Relaxed structures: CuBiTeSe

Biaxial strain was applied to CuBiTeSe in the (100) plane. Positive strain is tensile. Indices refer to the conventional cell of the ordered crystal (Pmc21). The atoms and the rest of the lattice relaxed, so that the only stress is the imposed one.

CuBiTeSe (Pmc21), +1% biaxial strain in the (100) plane, relaxed in PBE (GPAW):
{"group": "Pmc2_1", "cell": {"a": 4.225, "b": 4.414, "c": 12.758}, "sites": [["Bi", "2a", 0, 0.4492, 0.5661], ["Cu", "2b", 0.5, 0.2669, 0.8243], ["Se", "2a", 0, 0.1392, 0.9083], ["Te", "2b", 0.5, 0.2629, 0.2013]]}

CuBiTeSe (Pmc21), +2% biaxial strain in the (100) plane, relaxed in PBE (GPAW):
{"group": "Pmc2_1", "cell": {"a": 4.202, "b": 4.457, "c": 12.884}, "sites": [["Bi", "2a", 0, 0.4569, 0.5647], ["Cu", "2b", 0.5, 0.26, 0.8236], ["Se", "2a", 0, 0.1331, 0.909], ["Te", "2b", 0.5, 0.271, 0.2028]]}

CuBiTeSe (Pmc21), +3% biaxial strain in the (100) plane, relaxed in PBE (GPAW):
{"group": "Pmc2_1", "cell": {"a": 4.181, "b": 4.501, "c": 13.01}, "sites": [["Bi", "2a", 0, 0.464, 0.5634], ["Cu", "2b", 0.5, 0.2541, 0.823], ["Se", "2a", 0, 0.1282, 0.9096], ["Te", "2b", 0.5, 0.2791, 0.204]]}

CuBiTeSe (Pmc21), +3% biaxial strain in the (100) plane, other dimensions held, relaxed in PBE (GPAW):
{"group": "Pmc2_1", "cell": {"a": 4.25, "b": 4.501, "c": 13.01}, "sites": [["Bi", "2a", 0, 0.4657, 0.563], ["Cu", "2b", 0.5, 0.2399, 0.8231], ["Se", "2a", 0, 0.1244, 0.9093], ["Te", "2b", 0.5, 0.2897, 0.2046]]}
